Computed properties of Cs2AuAlI6 (P4/mmm)

Cs2AuAlI6 was modelled from Cs2CuAlBr6 (P4/mmm; itself made from CsPbBr3 by substitution) by replacing Br by I, then replacing Cu by Au.

PBE: plane-wave DFT (VASP), gave the structure
PET-OMAD-S: machine-learned potential, relaxed for itself

Computing times, on virtual CPUs of a shared server
Method | k-points | One run
PBE (VASP) | 6×6×3 | 2.6 min on 2 CPUs
PET-OMAD-S | n/a | under 1 s on 1 CPU
One run is the wall time to compute the 10-atom cell from scratch, at fixed geometry with those k-points, plus any analysis of its bands, orbitals and charges, which differs between methods.

A machine-learned potential finds that this structure, once disturbed, distorts and gains at least 138 meV per atom. The density of states is a broadened average over interpolated bands, and can be 20% or more from the value at the Fermi level itself. The formation energy's elemental references include the I2 molecule.

Property | Method and value
Formation energy (eV/atom) | PBE gives −0.947, PET-OMAD-S gives −0.971
Volume per atom (Å³) | PBE gives 40.79, PET-OMAD-S gives 37.35
Bulk modulus (GPa) | PET-OMAD-S gives 24
Density of states at E_F (states/eV per atom) | PBE gives 0.10

It has no band gap in PBE, and the states at the Fermi level are mainly I p and Au d.

At 0 K, PET-OMAD-S finds it unstable, with imaginary vibration at the zone centre (down to 113i cm⁻¹).

The crystal is tetragonal (P4/mmm). Its primitive cell in POSCAR format:
Cs2AuAlI6
1.0
5.7997 0 0
0 5.7997 0
0 0 12.1278
Al Au I Cs
1 1 6 2
Direct
0.5 0.5 0.5
0.5 0.5 0
0.5 0 0
0 0.5 0
0.5 0.5 0.724
0.5 0 0.5
0 0.5 0.5
0.5 0.5 0.276
0 0 0.7597
0 0 0.2403